Relaxed structures: Ta2NbCN2

The C and N atoms of Ta2NbCN2 were arranged in different patterns on the sites that they share. All patterns used one cell of 12 atoms with 6 of these sites, and the atoms and the lattice relaxed.

Ta2NbCN2 (Imm2), relaxed in PBE (VASP):
{"group": "Imm2", "cell": {"a": 5.857, "b": 9.094, "c": 5.303}, "sites": [["C", "4d", 0, 0.302, 0.2957], ["N", "2a", 0, 0, 0.3897], ["N", "2b", 0, 0.5, 0.8809], ["N", "4d", 0, 0.1942, 0.7974], ["Nb", "2a", 0, 0, 0.9993], ["Nb", "2b", 0, 0.5, 0.4933], ["Ta", "8e", 0.2499, 0.3333, 0.9937]]}

Ta2NbCN2 (Cm), relaxed in PBE (VASP):
{"group": "Cm", "cell": {"a": 10.522, "b": 5.859, "c": 5.267, "beta": 119.53}, "sites": [["C", "2a", 0.0003, 0, 0.386], ["C", "2a", 0.1946, 0.5, 0.9945], ["N", "2a", 0.001, 0.5, 0.3869], ["N", "2a", 0.1981, 0, 0.995], ["N", "2a", 0.3035, 0.5, 0.6001], ["N", "2a", 0.3051, 0, 0.6045], ["Nb", "2a", 0.4977, 0, 0.994], ["Nb", "2a", 0.4992, 0.5, 0.9877], ["Ta", "4b", 0.1667, 0.2499, 0.661], ["Ta", "4b", 0.3335, 0.2529, 0.3267]]}
